Relaxed structures from a DFT study of Ni on Ga's site in GaAs (F-43m)

They can include metastable forms and reference structures, such as a clean host or a free molecule. Learned potentials proposed many of the starting structures, and made any amorphous part.

A periodic cell (As27Ga26Ni, net moment 3 μB), relaxed in r2SCAN with forces of up to 0.11 eV/Å left:
54
Lattice="-8.502 0 8.502 0 8.502 8.502 -8.502 8.502 0" pbc="T T T"
Ga -2.838 0.02 2.835
Ga -5.67 2.854 2.834
Ga -8.516 5.687 2.833
As -7.086 7.094 4.245
As -4.25 4.269 4.251
As -9.915 9.925 4.251
Ga -5.665 0.02 5.665
Ga -2.834 2.853 5.666
Ga -11.326 5.666 5.679
Ga -5.675 5.68 5.67
Ga -8.5 8.508 5.667
As -7.089 4.247 7.089
As -9.914 7.094 7.09
As -4.248 7.093 7.084
As -12.751 9.926 7.089
As -7.089 9.926 7.09
As -9.917 12.766 7.086
Ga -5.698 2.813 8.51
Ga -14.171 5.688 8.491
Ga -8.502 5.671 8.502
Ga -2.832 5.69 8.509
Ga -11.337 8.508 8.505
Ga -5.667 8.509 8.5
Ga -8.502 11.351 8.502
Ni -8.495 16.916 8.507
As -15.662 9.847 9.844
As -9.915 4.246 9.914
As -12.756 7.093 9.919
As -7.088 7.095 9.915
As -9.914 9.925 9.916
As -4.252 9.927 9.917
As -12.76 12.739 9.914
As -7.086 12.769 9.918
As -9.909 15.62 9.909
Ga -8.491 2.814 11.305
Ga -11.332 5.681 11.331
Ga -5.678 5.667 11.325
Ga -14.195 8.534 11.31
Ga -8.504 8.508 11.337
Ga -11.337 11.334 11.341
As -15.591 12.74 12.746
As -9.919 7.094 12.758
As -12.75 9.906 12.755
As -7.088 9.925 12.754
As -9.912 12.738 12.765
As -12.752 15.571 12.754
Ga -8.493 5.689 14.172
Ga -11.307 8.534 14.201
Ga -14.166 11.333 14.168
Ga -8.516 11.311 14.204
As -12.74 12.738 15.595
As -15.595 15.62 15.597
As -9.835 9.839 15.67
Ga -11.303 11.309 16.991

A periodic cell (As27Ga26Ni, charge -1, net moment 2 μB), relaxed in DD-RSH-CAM:
54
Lattice="-8.502 0 8.502 0 8.502 8.502 -8.502 8.502 0" pbc="T T T"
As -7.085 7.08 4.249
As -9.921 9.921 4.24
As -4.253 4.261 4.252
Ga -2.835 2.835 5.667
Ga -5.673 5.671 5.683
Ga -8.504 8.504 5.66
As -7.084 4.232 7.092
As -9.917 7.085 7.087
As -4.239 7.082 7.096
As -12.762 9.921 7.084
As -7.087 9.922 7.087
As -9.923 12.763 7.082
Ga -8.504 5.654 8.503
Ga -11.344 8.503 8.502
Ga -5.662 8.505 8.503
Ga -14.187 11.307 8.539
Ga -8.503 11.351 8.502
Ga -11.313 14.186 8.541
As -9.914 4.231 9.922
As -12.754 7.079 9.922
As -7.088 7.085 9.918
As -15.596 9.876 9.91
As -9.918 9.922 9.919
As -4.234 9.914 9.922
As -12.754 12.748 9.912
As -7.076 12.755 9.929
As -9.879 15.604 9.903
Ga -11.322 5.67 11.334
Ga -14.179 8.517 11.328
Ga -8.503 8.505 11.344
Ga -16.967 11.307 11.32
Ga -11.342 11.336 11.343
Ga -5.666 11.325 11.34
Ga -14.17 14.16 11.336
Ga -8.525 14.182 11.323
Ga -11.314 16.967 11.321
As -12.76 9.905 12.747
As -9.909 12.757 12.747
As -9.909 7.081 12.768
As -7.083 9.914 12.772
As -15.594 12.749 12.753
As -12.754 15.583 12.754
Ga -11.344 8.515 14.164
Ga -14.165 11.336 14.165
Ga -8.528 11.333 14.171
Ga -16.963 14.186 14.195
Ga -11.336 14.16 14.17
Ga -14.186 16.967 14.194
As -9.96 9.941 15.545
As -12.759 12.757 15.596
As -15.602 15.604 15.631
Ni -8.544 8.551 16.962
Ga -11.337 11.332 16.979
Ga -14.182 14.181 16.983
